Computed properties of LaYSc2O6 (P-6m2)

LaYSc2O6 was modelled from YTiO3 (P63/mmc) by replacing Ti by Sc, then making a 2 + 2 superlattice of Y and La (0001) planes (on the ordered crystal's own axes).

How was it computed?
We optimised the atoms and lattice with plane-wave PBE in Quantum ESPRESSO, keeping the symmetry. For comparison we relaxed it with the machine-learned potential MACE-MPA-0.

Computing times, on virtual CPUs of a shared server
Method | k-points | One run
PBE (Quantum ESPRESSO) | 7×7×1 | 4.2 min on 6 CPUs
MACE-MPA-0 | n/a | under 1 s on 1 CPU
One run is the wall time to compute the 20-atom cell from scratch, at fixed geometry with those k-points, plus any analysis of its bands, orbitals and charges, which differs between methods.

A review of the runs doubts the harmonic-mean electron mass from PBE (Quantum ESPRESSO), as the result may have an error that comes from the set-up or the analysis.

Where are the atoms?
The crystal is hexagonal (P-6m2). Its primitive cell in extended XYZ format, in Å:
20
Lattice="3.6759 0 0 -1.838 3.1834 0 0 0 24.7835" pbc="T T T"
O 1.838 1.061 11.515
O 1.838 1.061 23.568
O 0 2.122 5.157
O 0 2.122 17.536
O 0 2.122 1.039
O 0 2.122 13.444
O 1.838 1.061 7.411
O 1.838 1.061 19.464
O 0 0 9.498
O 0 0 21.481
O 0 0 3.098
O 0 0 15.49
Sc 0 2.122 3.098
Sc 0 2.122 15.49
Sc 1.838 1.061 9.48
Sc 1.838 1.061 21.5
La 0 0 24.698
La 0 0 6.282
Y 0 0 12.477
Y 0 0 18.503

What is known of its stability?
At 0 K, MACE-MPA-0 finds it unstable, with imaginary vibration in a supercell of 80 atoms (down to 77i cm⁻¹).

What does the calculation predict?
Property | Method and value
Band gap (eV) | PBE gives 3.20
Formation energy (eV/atom) | PBE gives −3.488, MACE-MPA-0 gives −3.650
Volume per atom (Å³) | PBE gives 14.50, MACE-MPA-0 gives 14.54
Bulk modulus (GPa) | MACE-MPA-0 gives 141
Harmonic-mean electron mass (m_e) | PBE gives 0.997

In PBE the gap is direct in this ordered cell; the valence edge is mainly O p; the conduction edge is mainly Sc d.